Relaxed structures: Se

Biaxial strain was applied to pure Se in the (0001) plane. Positive strain is tensile. The atoms and the rest of the lattice relaxed, so that the only stress is the imposed one.

Se (P3221), -1.6% biaxial strain in the (0001) plane, relaxed in PBE+D3(BJ) (Quantum ESPRESSO):
{"group": "P3_221", "cell": {"a": 3.993, "c": 5.178}, "sites": [["Se", "3a", 0, 0.2516, "1/3"]]}

Se (P3221), -0.8% biaxial strain in the (0001) plane, relaxed in PBE+D3(BJ) (Quantum ESPRESSO):
{"group": "P3_221", "cell": {"a": 4.025, "c": 5.155}, "sites": [["Se", "3a", 0, 0.2498, "1/3"]]}

Se (P3221), +1.6% biaxial strain in the (0001) plane, other dimensions held, relaxed in PBE+D3(BJ) (Quantum ESPRESSO):
{"group": "P3_221", "cell": {"a": 4.123, "c": 5.132}, "sites": [["Se", "3a", 0, 0.2431, "1/3"]]}
